Computed properties of W5Re2 (C2/m)

The starting structure is that of W (Im-3m), with 2/7 of the W replaced by Re in one ordered arrangement.

How was it computed?
Structure relaxed by PBEsol in the program GPAW. Relaxed separately: the machine-learned potential PET-OMat-S.

Computing times, on virtual CPUs of a shared server
Method | k-points | One run
PBEsol (GPAW) | 13×8×8 | 4.4 min on 8 CPUs
PET-OMat-S | n/a | under 1 s on 1 CPU
One run is the wall time to compute the 7-atom cell from scratch, at fixed geometry with those k-points, plus any analysis of its bands, orbitals and charges, which differs between methods.

The density of states is a broadened average over interpolated bands, and can be 20% or more from the value at the Fermi level itself.

Where are the atoms?
Monoclinic, C2/m (No. 12), with a = 18.048 Å, b = 4.420 Å, c = 2.717 Å, β = 96.1°
W 4i (0.3558, 0, 0.058), 4i (0.0720, 0, 0.222), 2d (0, 1/2, 1/2)
Re 4i (0.2141, 0, 0.670)

What does the calculation predict?
Method | Formation energy (eV/atom) | Volume per atom (Å³) | Bulk modulus (GPa) | Density of states at E_F (states/eV per atom)
PBEsol | 0.080 | 15.39 | n/a | 0.73
PET-OMat-S | 0.070 | 15.87 | 304 | n/a

It has no band gap in PBEsol, and the states at the Fermi level are mainly W d and Re d. The force field EAM disagrees on the bulk modulus, giving 427 GPa.

What is known of its stability?
At 0 K, PET-OMat-S finds no imaginary vibration in a supercell of 56 atoms. In PBEsol it is unstable against its elements.